Relaxed structures: SnP3

In SnP3, every P atom was replaced by B or N. Each began in the structure of SnP3, and the atoms and the lattice relaxed within its symmetry.

SnP3 (R-3m), relaxed in RPBE (GPAW):
{"group": "R-3m", "cell": {"a": 7.511, "c": 11.089}, "sites": [["P", "18h", 0.0283, 0.5141, 0.7135], ["Sn", "6c", 0, 0, 0.2535]]}

SnP3 (R-3m), relaxed in LDA (CP2K):
{"group": "R-3m", "cell": {"a": 7.329, "c": 10.143}, "sites": [["P", "18h", 0.0275, 0.5137, 0.7205], ["Sn", "6c", 0, 0, 0.2611]]}

SnB3 (R-3m), relaxed in r2SCAN (our DFT code):
{"group": "R-3m", "cell": {"a": 6.735, "c": 7.362}, "sites": [["B", "18h", 0.0643, 0.5322, 0.6123], ["Sn", "6c", 0, 0, 0.3093]]}

SnB3 (R-3m), relaxed in LDA (CP2K):
{"group": "R-3m", "cell": {"a": 6.552, "c": 7.418}, "sites": [["B", "18h", 0.0645, 0.5323, 0.6093], ["Sn", "6c", 0, 0, 0.3135]]}

SnN3 (R-3m), relaxed in RPBE (GPAW):
{"group": "R-3m", "cell": {"a": 6.594, "c": 7.533}, "sites": [["N", "18h", 0.0971, 0.5485, 0.7035], ["Sn", "6c", 0, 0, 0.3023]]}

SnN3 (R-3m), relaxed in r2SCAN (our DFT code):
{"group": "R-3m", "cell": {"a": 6.466, "c": 7.228}, "sites": [["N", "18h", 0.0941, 0.547, 0.7056], ["Sn", "6c", 0, 0, 0.3054]]}

SnN3 (R-3m), relaxed in LDA (CP2K):
{"group": "R-3m", "cell": {"a": 6.378, "c": 7.235}, "sites": [["N", "18h", 0.0939, 0.5469, 0.7048], ["Sn", "6c", 0, 0, 0.308]]}
